Relaxed structures: BiSe

The amount of Pb in BiSe was varied, by putting it in place of one Bi atom (site 3 of 3) in cells of 36 and 12 atoms. In each cell the atoms and the lattice relaxed.

Pb substituting for Bi (site 3 of 3) in BiSe (P-3m1), 5.56% Pb, spin-polarized, relaxed in PBE+D3(BJ) (VASP):
{"group": "P31m", "cell": {"a": 7.254, "c": 22.93}, "sites": [["Bi", "1a", 0, 0, 0.8797], ["Bi", "2b", "1/3", "2/3", 0.118], ["Bi", "2b", "1/3", "2/3", 0.8807], ["Bi", "3c", 0, 0.3332, 0.2844], ["Bi", "3c", 0, 0.3336, 0.54], ["Bi", "3c", 0, 0.6669, 0.7156], ["Bi", "3c", 0, 0.6672, 0.4586], ["Pb", "1a", 0, 0, 0.1196], ["Se", "1a", 0, 0, 0.3555], ["Se", "1a", 0, 0, 0.6459], ["Se", "2b", "1/3", "2/3", 0.3551], ["Se", "2b", "1/3", "2/3", 0.6461], ["Se", "3c", 0, 0.3349, 0.7959], ["Se", "3c", 0, 0.3463, 0.0511], ["Se", "3c", 0, 0.6634, 0.2067], ["Se", "3c", 0, 0.6692, 0.9474]]}

Pb substituting for Bi (site 3 of 3) in BiSe (P-3m1), 16.7% Pb, relaxed in PBE+D3(BJ) (VASP):
12
Lattice="4.1582 0 0 -2.0791 3.6011 0 0 0 23.1327" pbc="T T T"
Se 0 2.401 1.195
Bi 0 0 2.736
Se 2.079 1.2 4.736
Bi 0 2.401 6.57
Se 0 0 8.196
Bi 2.079 1.2 10.653
Bi 0 2.401 12.602
Se 0 0 14.814
Bi 2.079 1.2 16.544
Se 0 2.401 18.232
Pb 0 0 20.483
Se 2.079 1.2 22.033
